Relaxed structures: Ti2CSi

Biaxial strain was applied to Ti2CSi in the (001) plane. Positive strain is tensile. Indices refer to the conventional cell of the ordered crystal (Pmm2). The atoms and the rest of the lattice relaxed, so that the only stress is the imposed one.

Ti2CSi (Pmm2), +0.8% biaxial strain in the (001) plane, relaxed in PBEsol (GPAW):
{"group": "Pmm2", "cell": {"a": 2.82, "b": 2.98, "c": 6.397}, "sites": [["C", "1c", 0.5, 0, 0.3589], ["Si", "1d", 0.5, 0.5, 0.8369], ["Ti", "1a", 0, 0, 0.1142], ["Ti", "1b", 0, 0.5, 0.487]]}

Ti2CSi (Pmm2), +1.6% biaxial strain in the (001) plane, relaxed in PBEsol (GPAW):
{"group": "Pmm2", "cell": {"a": 2.842, "b": 3.003, "c": 6.363}, "sites": [["C", "1c", 0.5, 0, 0.359], ["Si", "1d", 0.5, 0.5, 0.8373], ["Ti", "1a", 0, 0, 0.1138], ["Ti", "1b", 0, 0.5, 0.487]]}

Ti2CSi (Pmm2), +2.4% biaxial strain in the (001) plane, relaxed in PBEsol (GPAW):
{"group": "Pmm2", "cell": {"a": 2.864, "b": 3.027, "c": 6.329}, "sites": [["C", "1c", 0.5, 0, 0.359], ["Si", "1d", 0.5, 0.5, 0.8376], ["Ti", "1a", 0, 0, 0.1133], ["Ti", "1b", 0, 0.5, 0.487]]}

Ti2CSi (Pmm2), +2.4% biaxial strain in the (001) plane, other dimensions held, relaxed in PBEsol (GPAW):
{"group": "Pmm2", "cell": {"a": 2.864, "b": 3.027, "c": 6.432}, "sites": [["C", "1c", 0.5, 0, 0.3584], ["Si", "1d", 0.5, 0.5, 0.8376], ["Ti", "1a", 0, 0, 0.1154], ["Ti", "1b", 0, 0.5, 0.4856]]}
